Relaxed structures: NbWS4

Shear strain was applied to NbWS4 between [1-100] and [11-20]. The strain is the decrease of the right angle between them, in hundredths of a radian. Only the atoms relaxed in the strained cells.

NbWS4 (P-6m2), +1.12% shear strain between [1-100] and [11-20], relaxed in PBE+D3(BJ) (GPAW):
{"group": "Pm", "cell": {"a": 3.208, "b": 11.983, "c": 3.223, "beta": 119.52}, "sites": [["Nb", "1b", 0.3334, 0.5, 0.6663], ["S", "2c", 0, 0.3672, 0.0015], ["S", "2c", 0.3333, 0.1292, 0.6654], ["W", "1a", 0, 0, 0.9999]]}

NbWS4 (P-6m2), +2.25% shear strain between [1-100] and [11-20], relaxed in PBE+D3(BJ) (GPAW):
{"group": "Pm", "cell": {"a": 3.192, "b": 11.983, "c": 3.224, "beta": 119.03}, "sites": [["Nb", "1b", 0.3335, 0.5, 0.666], ["S", "2c", 0, 0.3673, 0.003], ["S", "2c", 0.3333, 0.1292, 0.6642], ["W", "1a", 0.9998, 0, 0.9998]]}

NbWS4 (P-6m2), +3.38% shear strain between [1-100] and [11-20], relaxed in PBE+D3(BJ) (GPAW):
{"group": "Pm", "cell": {"a": 3.176, "b": 11.983, "c": 3.224, "beta": 118.54}, "sites": [["Nb", "1b", 0.3337, 0.5, 0.6657], ["S", "2c", 0.0001, 0.3673, 0.0045], ["S", "2c", 0.3332, 0.1292, 0.6629], ["W", "1a", 0.9997, 0, 0.9996]]}
